Crystal record: CdHg2Zn2O5 (R3m)

CdHg2Zn2O5 was derived from MgHg2Zn2Te5 (R3m; itself made from ZnTe by substitution) by replacing Mg by Cd, then replacing Te by O.

The DFT code relaxed the cell in r2SCAN, with the DFT code's soft PAW datasets, plane waves to 500 eV, Gaussian smearing of 0.02 eV. A copy was also relaxed with the hybrid HSE06, PBEsol and the hybrid HISS+SOC.

Computing times, on virtual CPUs of a shared Intel Xeon server
Method | k-points | One run
r2SCAN | 9×9×9 | 4.6 min on 2 CPUs
PBEsol | 9×9×9 | 3.8 min on 1 CPU
r2SCAN+D3(BJ) | 9×9×9 | 3 min on 1 CPU
HSE06 | 5×5×5 | 3.9 min on 2 CPUs
HISS+SOC | 5×5×5 | 5.1 min on 16 CPUs
One run is the wall time to compute the 10-atom cell from scratch, at fixed geometry with those k-points, plus any analysis of its bands, orbitals and charges, which differs between methods. Semilocal runs correct the energies, forces and stresses of HSE06 and HISS+SOC for a coarse k-mesh, and a single run's time leaves them out.

HISS is a doubly range-separated hybrid on PBE, with exact exchange only at middle range. The HSE06 k-mesh is coarse, which can put its gap about 0.1 eV off.

The crystal is trigonal (R3m). Its primitive cell in extended XYZ format, in Å:
10
Lattice="-3.3785 0 0 1.6893 -2.9259 0 1.6893 0.9753 14.8349" pbc="T T T"
Cd 0 0 13.262
Zn 0 -1.951 10.383
Zn 0 0 4.521
O 0 -1.951 12.299
O 1.689 -0.975 9.785
O 0 0 6.432
O 0 -1.951 3.925
O -1.689 -0.975 0.565
Hg 1.689 -0.975 7.577
Hg 0 -1.951 1.716

Zn has 4 O at 1.91 to 2.04 Å; Cd has 4 O at 2.14 to 2.18 Å; Hg has 4 O at 2.21 to 2.26 Å.

Property | r2SCAN | HSE06 | PBEsol | HISS+SOC
Band gap (eV) | 0.00 | 0.45 | 0.00 | 1.14
Formation energy (eV/atom) | −0.923 | −0.805 | −0.828 | n/a
Volume per atom (Å³) | 14.66 | 14.81 | 14.53 | 14.45
Harmonic-mean electron mass (m_e) | n/a | 0.109 | n/a | 0.202
Harmonic-mean hole mass (m_e) | n/a | 0.34 | n/a | 0.68
Highest TO phonon at Γ (cm⁻¹) | 580 | n/a | 560 | n/a

It has no band gap in r2SCAN.

At 0 K, r2SCAN finds a vibration that is very soft or unstable.